Relaxed structures: Al5N3As2

In Al5N3As2, every As atom was replaced by P or Sb. Each began in the structure of Al5N3As2, and the atoms and the lattice relaxed within its symmetry.

Al5N3As2 (I4/mmm), unstable to distortion according to a learned potential, relaxed in SOGGA (VASP):
{"group": "I4/mmm", "cell": {"a": 3.168, "c": 25.649}, "sites": [["Al", "2a", 0, 0, 0], ["Al", "4e", 0, 0, 0.2143], ["Al", "4e", 0, 0, 0.4256], ["As", "4e", 0, 0, 0.1085], ["N", "2b", 0, 0, 0.5], ["N", "4e", 0, 0, 0.2892]]}

Al5N3P2 (I4/mmm), unstable to distortion according to a learned potential, relaxed in PBEsol (VASP):
{"group": "I4/mmm", "cell": {"a": 3.174, "c": 23.47}, "sites": [["Al", "2a", 0, 0, 0], ["Al", "4e", 0, 0, 0.2111], ["Al", "4e", 0, 0, 0.4169], ["N", "2b", 0, 0, 0.5], ["N", "4e", 0, 0, 0.2927], ["P", "4e", 0, 0, 0.1049]]}

Al5N3P2 (I4/mmm), unstable to distortion according to a learned potential, relaxed in SOGGA (VASP):
{"group": "I4/mmm", "cell": {"a": 3.17, "c": 23.338}, "sites": [["Al", "2a", 0, 0, 0], ["Al", "4e", 0, 0, 0.211], ["Al", "4e", 0, 0, 0.4164], ["N", "2b", 0, 0, 0.5], ["N", "4e", 0, 0, 0.2931], ["P", "4e", 0, 0, 0.1052]]}

Al5N3Sb2 (I4/mmm), unstable to distortion according to a learned potential, relaxed in PBEsol (VASP):
{"group": "I4/mmm", "cell": {"a": 2.818, "c": 37.867}, "sites": [["Al", "2a", 0, 0, 0], ["Al", "4e", 0, 0, 0.2237], ["Al", "4e", 0, 0, 0.4415], ["N", "2b", 0, 0, 0.5], ["N", "4e", 0, 0, 0.278], ["Sb", "4e", 0, 0, 0.1334]]}

Al5N3Sb2 (I4/mmm), unstable to distortion according to a learned potential, relaxed in SOGGA (VASP) (doubtful: it relaxed to a cell whose proportions differ from the given one's by over 8%):
{"group": "I4/mmm", "cell": {"a": 2.826, "c": 36.611}, "sites": [["Al", "2a", 0, 0, 0], ["Al", "4e", 0, 0, 0.2229], ["Al", "4e", 0, 0, 0.4404], ["N", "2b", 0, 0, 0.5], ["N", "4e", 0, 0, 0.2788], ["Sb", "4e", 0, 0, 0.1319]]}

Al5N3P2 (I4/mmm), held on the lattice of Al5N3As2, relaxed in r2SCAN (VASP):
{"group": "I4/mmm", "cell": {"a": 3.198, "c": 25.42}, "sites": [["Al", "2a", 0, 0, 0], ["Al", "4e", 0, 0, 0.2137], ["Al", "4e", 0, 0, 0.424], ["N", "2b", 0, 0, 0.5], ["N", "4e", 0, 0, 0.2892], ["P", "4e", 0, 0, 0.0996]]}

Al5N3P2 (I4/mmm), held on the lattice of Al5N3As2, relaxed in PBEsol (VASP):
{"group": "I4/mmm", "cell": {"a": 3.181, "c": 25.698}, "sites": [["Al", "2a", 0, 0, 0], ["Al", "4e", 0, 0, 0.2136], ["Al", "4e", 0, 0, 0.4243], ["N", "2b", 0, 0, 0.5], ["N", "4e", 0, 0, 0.2891], ["P", "4e", 0, 0, 0.1011]]}

Al5N3P2 (I4/mmm), held on the lattice of Al5N3As2, relaxed in SOGGA (VASP):
{"group": "I4/mmm", "cell": {"a": 3.168, "c": 25.647}, "sites": [["Al", "2a", 0, 0, 0], ["Al", "4e", 0, 0, 0.2135], ["Al", "4e", 0, 0, 0.4241], ["N", "2b", 0, 0, 0.5], ["N", "4e", 0, 0, 0.2893], ["P", "4e", 0, 0, 0.102]]}
